Relaxed structures: Mg3RhAg2

Films of Mg3RhAg2 with (10-10) faces were cut to different thicknesses. Each has the bulk's composition, and bare surfaces. Indices refer to the conventional cell of the ordered crystal (P-3m1). On the cubic axes of the simpler crystal in which Rh and Ag aren't told apart, (10-10) is of the type {211}. The in-plane lattice was held at the bulk's, and all atoms relaxed.

Mg3RhAg2 (P-3m1), relaxed in PBEsol:
{"group": "P-3m1", "cell": {"a": 4.526, "c": 11.153}, "sites": [["Ag", "1a", 0, 0, 0], ["Ag", "1b", 0, 0, 0.5], ["Ag", "2d", "1/3", "2/3", 0.3268], ["Mg", "2c", 0, 0, 0.242], ["Mg", "2d", "1/3", "2/3", 0.0822], ["Mg", "2d", "1/3", "2/3", 0.5908], ["Rh", "2d", "1/3", "2/3", 0.8364]]}

Mg3RhAg2 (P-3m1), relaxed in r2SCAN+D3(BJ)-ATM:
{"group": "P-3m1", "cell": {"a": 4.527, "c": 11.154}, "sites": [["Ag", "1a", 0, 0, 0], ["Ag", "1b", 0, 0, 0.5], ["Ag", "2d", "1/3", "2/3", 0.3271], ["Mg", "2c", 0, 0, 0.2418], ["Mg", "2d", "1/3", "2/3", 0.0823], ["Mg", "2d", "1/3", "2/3", 0.5911], ["Rh", "2d", "1/3", "2/3", 0.8366]]}

The (10-10) surface of Mg3RhAg2 (P-3m1), 3.9 Å film, relaxed in r2SCAN:
12
Lattice="4.5467 0 0 0 11.2094 0 0 0 15.6131" pbc="T T F"
Mg 0 10.965 6.062
Ag 0 4.452 6.539
Mg 0 7.366 6.499
Mg 2.273 2.719 6.848
Rh 0 1.785 7.569
Ag 2.273 0 7.807
Ag 2.273 5.605 7.807
Rh 0 9.424 8.044
Mg 2.273 8.491 8.765
Mg 0 3.843 9.114
Ag 0 6.757 9.074
Mg 0 0.244 9.551

The (10-10) surface of Mg3RhAg2 (P-3m1), 3.9 Å film, relaxed in PBEsol:
12
Lattice="4.5259 0 0 0 11.1533 0 0 0 15.6131" pbc="T T F"
Mg 0 10.918 6.043
Mg 0 7.308 6.483
Ag 0 4.42 6.564
Mg 2.263 2.721 6.857
Rh 0 1.768 7.584
Ag 2.263 0 7.807
Ag 2.263 5.577 7.807
Rh 0 9.385 8.029
Mg 2.263 8.432 8.756
Ag 0 6.733 9.049
Mg 0 3.845 9.13
Mg 0 0.235 9.571

The (10-10) surface of Mg3RhAg2 (P-3m1), 3.9 Å film, relaxed in r2SCAN+D3(BJ)-ATM:
12
Lattice="4.5269 0 0 0 11.1527 0 0 0 15.6131" pbc="T T F"
Mg 0 10.903 6.055
Ag 0 4.431 6.537
Mg 0 7.331 6.501
Mg 2.263 2.708 6.841
Rh 0 1.771 7.566
Ag 2.263 0 7.807
Ag 2.263 5.576 7.807
Rh 0 9.382 8.047
Mg 2.263 8.445 8.772
Mg 0 3.822 9.112
Ag 0 6.721 9.076
Mg 0 0.249 9.559

The (10-10) surface of Mg3RhAg2 (P-3m1), 7.8 Å film, relaxed in r2SCAN:
24
Lattice="4.5467 0 0 0 11.2094 0 0 0 19.5327" pbc="T T F"
Mg 0 6.879 6.394
Mg 0 0.913 6.497
Ag 0 3.996 6.62
Rh 0 9.496 6.875
Ag 2.273 5.596 7.575
Ag 2.273 11.192 7.682
Mg 2.273 2.779 7.755
Mg 2.273 8.519 7.797
Rh 0 1.917 8.933
Ag 0 7.579 9.137
Mg 0 4.68 9.212
Mg 0 10.332 9.264
Mg 2.273 0.877 10.268
Mg 2.273 6.53 10.321
Ag 2.273 3.63 10.396
Rh 2.273 9.293 10.6
Mg 0 2.69 11.735
Mg 0 8.43 11.778
Ag 0 0.017 11.851
Ag 0 5.613 11.957
Rh 2.273 1.713 12.657
Ag 2.273 7.213 12.913
Mg 2.273 10.296 13.035
Mg 2.273 4.33 13.139

The (10-10) surface of Mg3RhAg2 (P-3m1), 7.8 Å film, relaxed in PBEsol:
24
Lattice="4.5259 0 0 0 11.1533 0 0 0 19.5327" pbc="T T F"
Mg 0 6.834 6.404
Mg 0 0.917 6.487
Ag 0 3.973 6.642
Rh 0 9.455 6.896
Ag 2.263 5.558 7.593
Mg 2.263 2.765 7.748
Ag 2.263 11.127 7.683
Mg 2.263 8.463 7.802
Rh 0 1.912 8.938
Ag 0 7.555 9.143
Mg 0 4.664 9.219
Mg 0 10.29 9.277
Mg 2.263 0.864 10.255
Mg 2.263 6.489 10.314
Ag 2.263 3.598 10.389
Rh 2.263 9.241 10.595
Mg 0 2.69 11.731
Ag 0 0.027 11.85
Mg 0 8.388 11.785
Ag 0 5.595 11.94
Rh 2.263 1.698 12.636
Ag 2.263 7.18 12.891
Mg 2.263 10.236 13.046
Mg 2.263 4.319 13.129

The (10-10) surface of Mg3RhAg2 (P-3m1), 7.8 Å film, relaxed in r2SCAN+D3(BJ)-ATM:
24
Lattice="4.5269 0 0 0 11.1527 0 0 0 19.5327" pbc="T T F"
Mg 0 6.85 6.387
Mg 0 0.928 6.501
Ag 0 3.981 6.626
Rh 0 9.46 6.873
Ag 2.263 5.581 7.592
Ag 2.263 11.145 7.695
Mg 2.263 2.776 7.767
Mg 2.263 8.48 7.8
Rh 0 1.907 8.947
Ag 0 7.535 9.129
Mg 0 4.655 9.214
Mg 0 10.279 9.262
Mg 2.263 0.874 10.27
Mg 2.263 6.497 10.319
Ag 2.263 3.618 10.404
Rh 2.263 9.246 10.586
Mg 0 2.673 11.733
Ag 0 0.007 11.838
Mg 0 8.377 11.765
Ag 0 5.571 11.941
Rh 2.263 1.693 12.66
Ag 2.263 7.172 12.906
Mg 2.263 10.225 13.032
Mg 2.263 4.303 13.145

The (10-10) surface of Mg3RhAg2 (P-3m1), 11.8 Å film, relaxed in r2SCAN:
36
Lattice="4.5467 0 0 0 11.2094 0 0 0 23.4523" pbc="T T F"
Mg 0 6.777 6.436
Mg 0 0.836 6.528
Ag 0 3.876 6.591
Rh 0 9.395 6.866
Ag 2.273 5.513 7.597
Mg 2.273 2.697 7.762
Mg 2.273 8.455 7.766
Ag 2.273 11.135 7.757
Rh 0 1.852 8.978
Mg 0 4.636 9.12
Ag 0 7.556 9.159
Mg 0 10.301 9.215
Mg 2.273 0.914 10.364
Ag 2.273 3.668 10.369
Mg 2.273 6.606 10.4
Rh 2.273 9.352 10.506
Mg 0 2.713 11.646
Ag 0 0 11.726
Ag 0 5.605 11.726
Mg 0 8.497 11.806
Rh 2.273 1.857 12.946
Mg 2.273 4.603 13.052
Ag 2.273 7.541 13.083
Mg 2.273 10.295 13.088
Mg 0 0.908 14.238
Ag 0 3.653 14.293
Mg 0 6.573 14.332
Rh 0 9.358 14.475
Ag 2.273 0.074 15.695
Mg 2.273 2.754 15.686
Mg 2.273 8.512 15.69
Ag 2.273 5.696 15.855
Rh 0 1.815 16.586
Ag 0 7.333 16.861
Mg 0 10.374 16.924
Mg 0 4.433 17.016

The (10-10) surface of Mg3RhAg2 (P-3m1), 11.8 Å film, relaxed in PBEsol:
36
Lattice="4.5259 0 0 0 11.1533 0 0 0 23.4523" pbc="T T F"
Mg 0 0.834 6.532
Mg 0 6.727 6.451
Ag 0 3.85 6.625
Rh 0 9.35 6.893
Ag 2.263 5.473 7.627
Mg 2.263 2.68 7.766
Mg 2.263 8.394 7.776
Ag 2.263 11.066 7.774
Rh 0 1.847 8.991
Mg 0 4.622 9.139
Ag 0 7.524 9.168
Mg 0 10.258 9.231
Mg 2.263 0.908 10.369
Ag 2.263 3.645 10.374
Mg 2.263 6.567 10.405
Rh 2.263 9.302 10.508
Mg 0 2.704 11.648
Ag 0 0 11.726
Ag 0 5.577 11.726
Mg 0 8.449 11.804
Rh 2.263 1.851 12.945
Mg 2.263 4.586 13.047
Ag 2.263 7.508 13.078
Mg 2.263 10.245 13.084
Mg 0 0.896 14.221
Ag 0 3.629 14.284
Mg 0 6.531 14.313
Rh 0 9.307 14.461
Ag 2.263 0.088 15.678
Mg 2.263 2.76 15.676
Mg 2.263 8.474 15.686
Ag 2.263 5.68 15.825
Rh 0 1.804 16.559
Ag 0 7.303 16.827
Mg 0 10.319 16.921
Mg 0 4.426 17.001

The (10-10) surface of Mg3RhAg2 (P-3m1), 11.8 Å film, relaxed in r2SCAN+D3(BJ)-ATM:
36
Lattice="4.5269 0 0 0 11.1527 0 0 0 23.4523" pbc="T T F"
Mg 0 6.745 6.441
Mg 0 0.846 6.539
Ag 0 3.861 6.604
Rh 0 9.356 6.872
Ag 2.263 5.497 7.625
Mg 2.263 2.692 7.777
Mg 2.263 8.414 7.78
Ag 2.263 11.086 7.775
Rh 0 1.842 8.996
Mg 0 4.612 9.132
Ag 0 7.51 9.162
Mg 0 10.247 9.223
Mg 2.263 0.91 10.373
Ag 2.263 3.651 10.378
Mg 2.263 6.57 10.405
Rh 2.263 9.304 10.505
Ag 0 0 11.726
Mg 0 2.703 11.653
Ag 0 5.576 11.726
Mg 0 8.45 11.799
Rh 2.263 1.848 12.947
Mg 2.263 4.583 13.048
Ag 2.263 7.501 13.075
Mg 2.263 10.242 13.08
Mg 0 0.906 14.23
Ag 0 3.642 14.29
Mg 0 6.54 14.321
Rh 0 9.311 14.456
Ag 2.263 0.067 15.677
Mg 2.263 2.738 15.673
Mg 2.263 8.461 15.675
Ag 2.263 5.655 15.827
Rh 0 1.796 16.58
Ag 0 7.292 16.848
Mg 0 10.307 16.913
Mg 0 4.407 17.011
